Orthorhombic KLiTa2O6 from first principles

The starting structure is that of KNbO3 (Amm2), with Nb replaced by Ta and half of the K replaced by Li in one ordered arrangement.

VASP relaxed the cell in PBE, with PBE PAW potentials (Li_sv, O, K_sv, Ta_pv), a 520 eV cutoff, Gaussian smearing of 0.02 eV. That geometry also served for the hybrid HSE06@PBE (GPAW) and r2SCAN (GPAW). A copy was also relaxed with the machine-learned potential SevenNet-0.

Computing times, on virtual CPUs of a shared server
Method | k-points | One run
PBE (VASP) | 3×7×7 | not given
r2SCAN (GPAW) | 3×7×7 | 3.9 min on 6 CPUs
HSE06@PBE (GPAW) | 2×4×4 | 3.3 min on 4 CPUs
SevenNet-0 | n/a | 1 s on 1 CPU
One run is the wall time to compute the 10-atom cell from scratch, at fixed geometry with those k-points, plus any analysis of its bands, orbitals and charges, which differs between methods.

A machine-learned potential finds that this structure, once disturbed, distorts and gains at least 21 meV per atom.

The crystal is orthorhombic (Amm2). Its primitive cell in fractional coordinates:
a, b, c = 7.951, 4.023, 4.023 Å; α, β, γ = 88.87°, 90°, 90°
Li 0 0.3952 0.3952
O 0.7574 0.5387 0.0488
O 0.7574 0.0488 0.5387
O 0 0.0561 0.0561
O 0.2426 0.5387 0.0488
O 0.2426 0.0488 0.5387
O 0.5 0.0367 0.0367
K 0.5 0.5249 0.5249
Ta 0.753 0.0139 0.0139
Ta 0.247 0.0139 0.0139

Ta has 6 O at 1.91 to 2.12 Å.

Property | Method and value
Band gap (eV) | PBE gives 2.48, HSE06@PBE gives 4.25, r2SCAN gives 2.92
Formation energy (eV/atom) | PBE gives −2.652, SevenNet-0 gives −2.674
Volume per atom (Å³) | PBE gives 12.87, SevenNet-0 gives 12.88
Harmonic-mean electron mass (m_e) | PBE gives 0.487

In PBE the gap is indirect; the valence edge is mainly O p; the conduction edge is mainly Ta d.

At 0 K, SevenNet-0 finds it unstable, with imaginary vibration at the zone centre (down to 181i cm⁻¹).